Relaxed structures: Sn2Si3

In Sn2Si3, every Sn atom was replaced by C, Ge or Pb. Each began in the structure of Sn2Si3, and the atoms and the lattice relaxed within its symmetry.

Ge2Si3 (C2/m), relaxed in r2SCAN (VASP):
{"group": "C2/m", "cell": {"a": 20.288, "b": 3.909, "c": 5.522, "beta": 105.78}, "sites": [["Ge", "4i", 0.0508, 0, 0.6805], ["Ge", "4i", 0.1527, 0, 0.5231], ["Si", "4i", 0.05, 0.5, 0.9307], ["Si", "4i", 0.15, 0.5, 0.2685], ["Si", "4i", 0.2482, 0.5, 0.1193]]}

Ge2Si3 (C2/m), relaxed in PBEsol (GPAW):
{"group": "C2/m", "cell": {"a": 20.309, "b": 3.916, "c": 5.529, "beta": 105.76}, "sites": [["Ge", "4i", 0.0509, 0, 0.6804], ["Ge", "4i", 0.1529, 0, 0.5232], ["Si", "4i", 0.05, 0.5, 0.931], ["Si", "4i", 0.1499, 0.5, 0.2681], ["Si", "4i", 0.248, 0.5, 0.1186]]}

Ge2Si3 (C2/m), held on the lattice of Sn2Si3, relaxed in r2SCAN (VASP):
{"group": "C2/m", "cell": {"a": 21.394, "b": 4.165, "c": 5.904, "beta": 105.71}, "sites": [["Ge", "4i", 0.0507, 0, 0.6816], ["Ge", "4i", 0.1529, 0, 0.5221], ["Si", "4i", 0.0501, 0.5, 0.9313], ["Si", "4i", 0.1501, 0.5, 0.2676], ["Si", "4i", 0.2482, 0.5, 0.1192]]}

Ge2Si3 (C2/m), held on the lattice of Sn2Si3, relaxed in PBEsol (GPAW):
{"group": "C2/m", "cell": {"a": 21.319, "b": 4.156, "c": 5.877, "beta": 105.68}, "sites": [["Ge", "4i", 0.0507, 0, 0.6816], ["Ge", "4i", 0.1529, 0, 0.5221], ["Si", "4i", 0.0501, 0.5, 0.9314], ["Si", "4i", 0.1501, 0.5, 0.2676], ["Si", "4i", 0.2482, 0.5, 0.1188]]}
